Orthorhombic FeSn2TaO8 from first principles

This crystal was built from MnSn2TaO8 (Cmmm) by rearranging the Mn and Sn atoms into a pattern of space group Immm, then replacing Mn by Fe.

Method
The geometry is from HSE06 (our DFT code, 420 eV cutoff) under symmetry constraints. Values from r2SCAN (our DFT code) and the machine-learned potential MACE-MPA-0 follow a separate relaxation.

Computing times, on virtual CPUs of a shared AMD EPYC server
Method | k-points | One run
HSE06 (our DFT code) | 6×6×6 | 88 s on 16 CPUs
r2SCAN (our DFT code) | 6×6×6 | 3.2 min on 2 CPUs
r2SCAN-L (VASP) | 6×6×6 | not given
r2SCAN+rVV10 (our DFT code) | 6×6×6 | 77 s on 4 CPUs
HSEsol (our DFT code) | 3×3×3 | 88 s on 4 CPUs
MACE-MPA-0 | n/a | under 1 s on 1 CPU
PBEsol+DMFT (w2dynamics) | 6×6×6 | not given
One run is the wall time to compute the 24-atom cell from scratch, at fixed geometry with those k-points, plus any analysis of its bands, orbitals and charges, which differs between methods. DMFT's k-points and times are for primitive cells, which can have fewer atoms, and one run covers its bands and all the iterations of its loop.

Bulk FeSn2TaO8 was computed with parallel spins. At its relaxed geometry under PBEsol, one antiparallel start ends about 60 meV per magnetic atom lower, so the moment, gap and stability given are not the ground state's.

Properties
Property | HSE06 | r2SCAN | MACE-MPA-0
Band gap (eV) | 3.40 | 1.51 | n/a
Formation energy (eV/atom) | −2.030 | −2.144 | n/a
Spin moment per atom (μB) | 0.42 | 0.42 | n/a
Volume per atom (Å³) | 11.59 | 11.64 | 12.08

Local-orbital PBEsol in the program GPAW disagrees on the band gap, giving 0.26 eV. PBEsol in our DFT code disagrees on the band gap, giving 0.34 eV. Dynamical mean-field theory (PBEsol+DMFT in w2dynamics; U = 7.2 eV and J = 0.82 eV on Fe d; a static U of 8 eV on O p) describes the paramagnet at 600 K. Such results depend on U and J, and a gap is typically 0.6 eV off. The paramagnet is an insulator, whose states are 43% Fe d just below the gap and 3% just above. It has a gap of about 2.5 eV and unscreened d moments of up to 4.7 μB.

Stability
At 0 K, PBEsol in our DFT code finds no imaginary vibration at the zone centre.

Structure
data_FeSn2TaO8
_symmetry_space_group_name_H-M 'Immm'
_symmetry_Int_Tables_number 71
_cell_length_a 6.614
_cell_length_b 6.725
_cell_length_c 12.506
_cell_angle_alpha 90
_cell_angle_beta 90
_cell_angle_gamma 90
loop_
_atom_site_label
_atom_site_fract_x
_atom_site_fract_y
_atom_site_fract_z
O1 0.3053 0 0
O2 0.1937 0.5 0
O3 0.2997 0 0.247
O4 0 0.1937 0.3705
O5 0 0.1936 0.1302
Sn1 0 0 0
Sn2 0 0 0.5
Fe1 0.5 0 0.1187
Sn3 0 0.5 0.1295
Ta1 0 0 0.2533